Relaxed structures: MnPt3

Films of MnPt3 with (111) faces were cut to different thicknesses. Each has the bulk's composition, and bare surfaces. The in-plane lattice was held at the bulk's, and all atoms relaxed.

The (111) surface of MnPt3 (Pm-3m), 4.5 Å film, spin-polarized, relaxed in PBE:
8
Lattice="5.5549 0 0 -2.7775 4.8107 0 0 0 15.2678" pbc="T T F"
Pt 0 1.635 6.513
Mn 2.777 1.604 6.495
Pt -1.362 3.993 6.513
Pt 1.362 3.993 6.513
Pt 1.416 0.817 8.754
Pt 4.139 0.817 8.754
Mn 0 3.207 8.772
Pt 2.777 3.176 8.754

The (111) surface of MnPt3 (Pm-3m), 6.8 Å film, spin-polarized, relaxed in PBE:
12
Lattice="5.5549 0 0 -2.7775 4.8107 0 0 0 17.5356" pbc="T T F"
Pt 0 1.63 6.513
Mn 2.777 1.604 6.456
Pt -1.366 3.996 6.513
Pt 1.366 3.996 6.513
Pt 1.389 0.802 8.768
Pt 4.166 0.802 8.768
Mn 0 3.207 8.768
Pt 2.777 3.207 8.768
Pt -1.366 2.419 11.022
Pt 1.366 2.419 11.022
Pt 0 4.784 11.022
Mn 0 0 11.08

The (111) surface of MnPt3 (Pm-3m), 9.1 Å film, spin-polarized, relaxed in PBE:
16
Lattice="5.5549 0 0 -2.7775 4.8107 0 0 0 19.8033" pbc="T T F"
Pt 0 1.62 6.522
Mn 2.777 1.604 6.477
Pt -1.374 4.001 6.522
Pt 1.374 4.001 6.522
Mn 0 3.207 8.724
Pt 1.389 0.802 8.783
Pt 4.166 0.802 8.783
Pt 2.777 3.206 8.783
Pt 2.777 0.001 11.02
Pt 1.389 2.405 11.02
Pt 4.166 2.405 11.02
Mn 0 0 11.079
Pt 0 1.587 13.281
Mn 2.777 1.604 13.326
Pt -1.403 4.017 13.281
Pt 1.403 4.017 13.281

The (111) surface of MnPt3 (Pm-3m), 11.3 Å film, spin-polarized, relaxed in PBE:
20
Lattice="5.5549 0 0 -2.7775 4.8107 0 0 0 22.0711" pbc="T T F"
Pt 0 1.619 6.522
Mn 2.777 1.604 6.485
Pt -1.375 4.001 6.522
Pt 1.375 4.001 6.522
Mn 0 3.207 8.731
Pt 1.39 0.802 8.791
Pt 4.165 0.802 8.791
Pt 2.777 3.206 8.791
Mn 0 0 11.036
Pt 2.777 0 11.036
Pt -1.389 2.405 11.036
Pt 1.389 2.405 11.036
Pt 0 1.604 13.28
Mn 2.777 1.604 13.34
Pt -1.388 4.008 13.28
Pt 1.388 4.008 13.28
Pt 1.402 0.81 15.549
Pt 4.153 0.81 15.549
Pt 2.777 3.191 15.549
Mn 0 3.207 15.586
